Relaxed structures: NbMo3S6Se2

In NbMo3S6Se2, one Se atom in 4 (next to 1 Mo and 2 Nb) was replaced by As or Sb. All runs used one cell of 24 atoms, in which the atoms and the lattice relaxed.

NbMo3S6Se2 (Pm), relaxed in r2SCAN+D3(BJ):
{"group": "Pm", "cell": {"a": 5.619, "b": 3.246, "c": 12.387, "beta": 90.67}, "sites": [["Mo", "1a", 0.3421, 0, 0.2438], ["Mo", "1b", 0.161, 0.5, 0.7561], ["Mo", "1b", 0.8364, 0.5, 0.2441], ["Nb", "1a", 0.6613, 0, 0.7567], ["S", "1a", 0.3202, 0, 0.6324], ["S", "1a", 0.3251, 0, 0.8806], ["S", "1a", 0.6701, 0, 0.12], ["S", "1a", 0.6753, 0, 0.367], ["S", "1b", 0.1688, 0.5, 0.1225], ["S", "1b", 0.8356, 0.5, 0.8802], ["Se", "1b", 0.1766, 0.5, 0.3803], ["Se", "1b", 0.8276, 0.5, 0.6163]]}

NbMo3S6Se2 (Pm), relaxed in rVV10:
{"group": "Pm", "cell": {"a": 5.7, "b": 3.294, "c": 12.496, "beta": 90.8}, "sites": [["Mo", "1a", 0.3431, 0, 0.2435], ["Mo", "1b", 0.1606, 0.5, 0.7563], ["Mo", "1b", 0.8371, 0.5, 0.2439], ["Nb", "1a", 0.6598, 0, 0.757], ["S", "1a", 0.319, 0, 0.6318], ["S", "1a", 0.325, 0, 0.8816], ["S", "1a", 0.6705, 0, 0.119], ["S", "1a", 0.6768, 0, 0.3675], ["S", "1b", 0.169, 0.5, 0.1218], ["S", "1b", 0.8351, 0.5, 0.8808], ["Se", "1b", 0.1783, 0.5, 0.3817], ["Se", "1b", 0.8257, 0.5, 0.6151]]}

NbMo3S6Se2 (Pm), relaxed in HSE06+D3(BJ):
{"group": "Pm", "cell": {"a": 5.511, "b": 3.185, "c": 11.933, "beta": 90.63}, "sites": [["Mo", "1a", 0.341, 0, 0.2441], ["Mo", "1b", 0.1599, 0.5, 0.7556], ["Mo", "1b", 0.8361, 0.5, 0.2446], ["Nb", "1a", 0.6639, 0, 0.7563], ["S", "1a", 0.3212, 0, 0.6276], ["S", "1a", 0.3258, 0, 0.8842], ["S", "1a", 0.6698, 0, 0.1162], ["S", "1a", 0.6742, 0, 0.372], ["S", "1b", 0.1681, 0.5, 0.1182], ["S", "1b", 0.836, 0.5, 0.8852], ["Se", "1b", 0.1763, 0.5, 0.3855], ["Se", "1b", 0.8278, 0.5, 0.6106]]}

As substituting for Se (next to 1 Mo and 2 Nb) in NbMo3S6Se2 (Pm), 1 in 4, relaxed in r2SCAN+D3(BJ):
24
Lattice="5.6247 -3.2184 -0.0413 -5.6247 -3.2184 0.0413 0.0985 -3.2184 -12.4372" pbc="T T T"
S 1.012 -8.046 -11.016
S 3.881 -6.411 -10.975
S -1.743 -6.462 -10.934
S 1.01 -4.828 -10.927
Mo -0.78 -8.046 -9.388
Nb 1.983 -6.511 -9.445
Nb -3.641 -6.362 -9.404
Mo -0.88 -4.828 -9.39
S -1.741 -6.444 -7.854
S -1.741 -3.211 -7.854
Se 1.012 -4.828 -7.685
As -4.608 -4.828 -7.505
Se 4.669 -4.828 -4.768
Se -0.959 -4.828 -4.726
S 1.86 -6.438 -4.58
S 1.86 -3.217 -4.58
Mo 3.725 -3.218 -3.065
Mo 0.945 -4.828 -3.047
Mo -1.9 -3.218 -3.024
Mo 0.945 -1.609 -3.046
S -0.929 -4.828 -1.525
S -3.748 -3.219 -1.471
S 1.877 -3.218 -1.512
S -0.929 -1.609 -1.524

As substituting for Se (next to 1 Mo and 2 Nb) in NbMo3S6Se2 (Pm), 1 in 4, relaxed in rVV10:
24
Lattice="5.7067 -3.2595 -0.0529 -5.7067 -3.2595 0.0529 0.1247 -3.2595 -12.5765" pbc="T T T"
S 1.047 -8.149 -11.155
S -1.75 -6.544 -11.072
S 3.957 -6.493 -11.125
S 1.05 -4.889 -11.063
Nb 2.042 -6.596 -9.568
Mo -0.774 -8.149 -9.505
Nb -3.665 -6.442 -9.515
Mo -0.867 -4.889 -9.505
S -1.741 -6.525 -7.944
S -1.741 -3.254 -7.944
Se 1.056 -4.889 -7.761
As -4.648 -4.889 -7.556
Se -0.975 -4.889 -4.785
Se 4.733 -4.889 -4.839
S 1.886 -6.52 -4.631
S 1.885 -3.259 -4.631
Mo 0.959 -4.889 -3.073
Mo 3.779 -3.259 -3.096
Mo 0.959 -1.63 -3.073
Mo -1.928 -3.26 -3.043
S -0.938 -4.889 -1.527
S -3.799 -3.26 -1.464
S 1.908 -3.259 -1.517
S -0.938 -1.63 -1.526

As substituting for Se (next to 1 Mo and 2 Nb) in NbMo3S6Se2 (Pm), 1 in 4, relaxed in HSE06+D3(BJ):
24
Lattice="5.529 -3.1373 -0.0432 -5.529 -3.1373 0.0432 0.1042 -3.1373 -12.0182" pbc="T T T"
S 1.002 -7.843 -10.694
S 3.822 -6.248 -10.663
S -1.707 -6.302 -10.62
S 0.998 -4.706 -10.629
Mo -0.768 -7.843 -9.066
Nb 1.972 -6.341 -9.135
Nb -3.557 -6.208 -9.092
Mo -0.863 -4.706 -9.076
S -1.711 -6.279 -7.533
S -1.711 -3.133 -7.533
Se 0.998 -4.706 -7.347
As -4.534 -4.706 -7.169
Se 4.589 -4.706 -4.668
Se -0.944 -4.706 -4.624
S 1.832 -6.278 -4.481
S 1.832 -3.134 -4.481
Mo 3.664 -3.137 -2.965
Mo 0.927 -4.706 -2.948
Mo -1.865 -3.138 -2.921
Mo 0.926 -1.569 -2.946
S -0.909 -4.706 -1.422
S -3.681 -3.137 -1.372
S 1.848 -3.137 -1.415
S -0.911 -1.569 -1.42

Sb substituting for Se (next to 1 Mo and 2 Nb) in NbMo3S6Se2 (Pm), 1 in 4, relaxed in r2SCAN+D3(BJ):
24
Lattice="5.6172 -3.1936 -0.0727 -5.6172 -3.1936 0.0727 0.1648 -3.1936 -12.7738" pbc="T T T"
S 1.083 -7.984 -11.376
S 3.942 -6.369 -11.353
S -1.675 -6.405 -11.281
S 1.098 -4.79 -11.301
Mo -0.715 -7.984 -9.754
Nb 2.074 -6.451 -9.81
Nb -3.544 -6.323 -9.737
Mo -0.762 -4.79 -9.732
S -1.642 -6.381 -8.187
S -1.642 -3.199 -8.187
Se 1.097 -4.79 -7.969
Sb -4.515 -4.79 -7.489
Se -0.983 -4.79 -4.751
Se 4.625 -4.79 -4.819
S 1.833 -6.381 -4.609
S 1.833 -3.2 -4.609
Mo 0.92 -4.79 -3.063
Mo 3.702 -3.192 -3.101
Mo 0.923 -1.597 -3.074
Mo -1.915 -3.195 -3.028
S -0.939 -4.79 -1.528
S -3.752 -3.196 -1.462
S 1.865 -3.191 -1.534
S -0.936 -1.597 -1.532

Sb substituting for Se (next to 1 Mo and 2 Nb) in NbMo3S6Se2 (Pm), 1 in 4, relaxed in rVV10:
24
Lattice="5.6963 -3.2416 -0.0803 -5.6963 -3.2416 0.0803 0.1829 -3.2416 -12.9004" pbc="T T T"
S 1.111 -8.104 -11.499
S 4.008 -6.464 -11.483
S -1.688 -6.502 -11.403
S 1.126 -4.862 -11.421
Mo -0.712 -8.104 -9.853
Nb 2.117 -6.548 -9.913
Nb -3.58 -6.419 -9.833
Mo -0.761 -4.862 -9.83
S -1.651 -6.478 -8.261
S -1.651 -3.246 -8.261
Se 1.128 -4.862 -8.037
Sb -4.549 -4.862 -7.536
Se 4.689 -4.862 -4.89
Se -0.997 -4.862 -4.814
S 1.859 -6.476 -4.661
S 1.859 -3.249 -4.661
Mo 0.935 -4.862 -3.091
Mo -1.94 -3.244 -3.053
Mo 3.756 -3.24 -3.133
Mo 0.937 -1.621 -3.102
S -0.949 -4.862 -1.533
S -3.802 -3.244 -1.46
S 1.895 -3.239 -1.54
S -0.946 -1.621 -1.537

Sb substituting for Se (next to 1 Mo and 2 Nb) in NbMo3S6Se2 (Pm), 1 in 4, relaxed in HSE06+D3(BJ):
24
Lattice="5.5035 -3.127 -0.0677 -5.5035 -3.127 0.0677 0.1561 -3.127 -12.3088" pbc="T T T"
S 1.056 -7.817 -11.011
S 3.859 -6.237 -10.984
S 1.069 -4.691 -10.954
S -1.644 -6.271 -10.917
Mo -0.709 -7.817 -9.386
Nb 2.028 -6.305 -9.446
Nb -3.476 -6.203 -9.378
Mo -0.751 -4.69 -9.365
S -1.618 -6.246 -7.815
S -1.618 -3.135 -7.815
Se 1.065 -4.69 -7.596
Sb -4.43 -4.69 -7.132
Se -0.963 -4.69 -4.656
Se 4.529 -4.69 -4.717
S 1.801 -6.245 -4.506
S 1.801 -3.136 -4.506
Mo 0.898 -4.69 -2.962
Mo 3.632 -3.124 -2.997
Mo 0.902 -1.563 -2.975
Mo -1.872 -3.13 -2.929
S -0.92 -4.691 -1.424
S -3.676 -3.13 -1.368
S 1.828 -3.124 -1.436
S -0.915 -1.563 -1.429
